Relaxed structures: VO2

Hydrostatic pressure was applied to VO2. The atoms and the lattice relaxed at each pressure.

VO2 (Pmc21), at 3 GPa, spin-polarized, not the ground state, relaxed in PBE (VASP) (doubtful: the cells may differ in a second way, such as a distortion that only some of them made, so their differences needn't come from the stated change):
{"group": "Pmc2_1", "cell": {"a": 2.828, "b": 4.822, "c": 9.24}, "sites": [["O", "2a", 0, 0.1404, 0.2356], ["O", "2a", 0, 0.4686, 0.0163], ["O", "2b", 0.5, 0.0334, 0.9841], ["O", "2b", 0.5, 0.3595, 0.7653], ["V", "2a", 0, 0.1463, 0.8635], ["V", "2b", 0.5, 0.3534, 0.1352]]}
